SrAg2Al2 (P4/nmm)

This crystal was modelled from SrZn2Sn2 (P21/m) by replacing Zn by Ag, then replacing Sn by Al.

How was it computed?
Our DFT code relaxed the cell in r2SCAN, with our DFT code's soft PAW datasets, plane waves to 500 eV, Gaussian smearing of 0.1 eV. A copy was also relaxed with the hybrid HSE06 (our DFT code), PBEsol (our DFT code) and the machine-learned potential PET-MAD-S 1.6.

Computing times, on virtual CPUs of a shared AMD EPYC server
Method | k-points | One run
r2SCAN (our DFT code) | 6×6×3 | 40 s on 1 CPU
r2SCAN (VASP) | 6×6×3 | not given
PBEsol (our DFT code) | 6×6×3 | 18 s on 1 CPU
OFR2 (VASP) | 6×6×3 | not given
r2SCAN+rVV10+SOC (our DFT code) | 6×6×3 | 37 s on 2 CPUs
HSEsol (our DFT code) | 6×6×3 | 43 s on 4 CPUs
HSE06 (our DFT code) | 6×6×3 | 40 s on 4 CPUs
PET-MAD-S 1.6 | n/a | under 1 s on 1 CPU
One run is the wall time to compute the 10-atom cell from scratch, at fixed geometry with those k-points, plus any analysis of its bands, orbitals and charges, which differs between methods.

HSE06 tends to make a metal's bands too wide and its moments too large, so a GGA is often nearer to measurement. The density of states is a broadened average over interpolated bands, and can be 20% or more from the value at the Fermi level itself.

Where are the atoms?
The crystal is tetragonal (P4/nmm). Its primitive cell in POSCAR format:
SrAg2Al2
1.0
4.4481 0 0.0297
0 4.4482 0
-0.0741 0 11.1103
Ag Sr Al
4 2 4
Direct
0.25 0.75 0.6335
0.75 0.25 0.3665
0.75 0.75 0
0.25 0.25 0
0.25 0.75 0.251
0.75 0.25 0.749
0.25 0.75 0.8736
0.75 0.25 0.1264
0.75 0.75 0.5
0.25 0.25 0.5

What does the calculation predict?
Formation energy (eV/atom): r2SCAN gives −0.257, HSE06 gives −0.227, PBEsol gives −0.273, PET-MAD-S 1.6 gives −0.257
Volume per atom (Å³): r2SCAN gives 21.98, HSE06 gives 22.30, PBEsol gives 21.37, PET-MAD-S 1.6 gives 22.06
Bulk modulus (GPa): HSE06 gives 59, PBEsol gives 66, PET-MAD-S 1.6 gives 59
Density of states at E_F (states/eV per atom): r2SCAN gives 0.48, HSE06 gives 0.44, PBEsol gives 0.51
Highest phonon at Γ (cm⁻¹): HSE06 gives 242, PBEsol gives 259, PET-MAD-S 1.6 gives 251

It has no band gap in r2SCAN. It has none in HSEsol or HSE06 either.

What is known of its stability?
At 0 K, PBEsol finds no imaginary vibration at the zone centre.